Relaxed structures: Ag2F

Films of Ag2F with (10-10) faces were cut to different thicknesses. Each has the bulk's composition, and bare surfaces. The in-plane lattice was held at the bulk's, and all atoms relaxed.

The (10-10) surface of Ag2F (P-3m1), 5.0 Å film, relaxed in LDA (VASP):
6
Lattice="2.8888 0 0 0 5.6846 0 0 0 17.1695" pbc="T T F"
F 1.444 0.719 6.514
Ag 0 4.905 7.529
Ag 0 2.142 7.678
Ag 1.444 3.543 9.492
Ag 1.444 0.78 9.641
F 0 4.965 10.656

The (10-10) surface of Ag2F (P-3m1), 7.5 Å film, relaxed in LDA (VASP):
9
Lattice="2.8888 0 0 0 5.6846 0 0 0 19.6711" pbc="T T F"
F 1.444 0.638 6.762
Ag 0 4.542 6.948
Ag 0 2.031 7.919
Ag 1.444 3.988 9.188
F 0 0 9.836
Ag 1.444 1.697 10.483
Ag 0 3.653 11.752
Ag 0 1.143 12.723
F 1.444 5.047 12.91

The (10-10) surface of Ag2F (P-3m1), 10.0 Å film, relaxed in LDA (VASP):
12
Lattice="2.8888 0 0 0 5.6846 0 0 0 22.1728" pbc="T T F"
F 1.444 0.717 6.708
Ag 0 4.64 6.942
Ag 0 2.117 7.873
Ag 1.444 4.056 9.17
F 0 0.237 9.64
Ag 1.444 1.777 10.589
Ag 0 3.907 11.584
F 1.444 5.447 12.533
Ag 0 1.629 13.003
Ag 1.444 3.568 14.299
Ag 1.444 1.044 15.23
F 0 4.967 15.465

The (10-10) surface of Ag2F (P-3m1), 12.5 Å film, relaxed in LDA (VASP):
15
Lattice="2.8888 0 0 0 5.6846 0 0 0 24.6745" pbc="T T F"
F 1.444 0.798 6.71
Ag 0 4.718 6.922
Ag 0 2.2 7.866
Ag 1.444 4.138 9.162
F 0 0.325 9.59
Ag 1.444 1.849 10.591
Ag 0 3.971 11.57
F 1.444 0 12.337
Ag 0 1.713 13.105
Ag 1.444 3.836 14.083
F 0 5.36 15.085
Ag 1.444 1.546 15.513
Ag 0 3.485 16.808
Ag 0 0.966 17.753
F 1.444 4.886 17.964
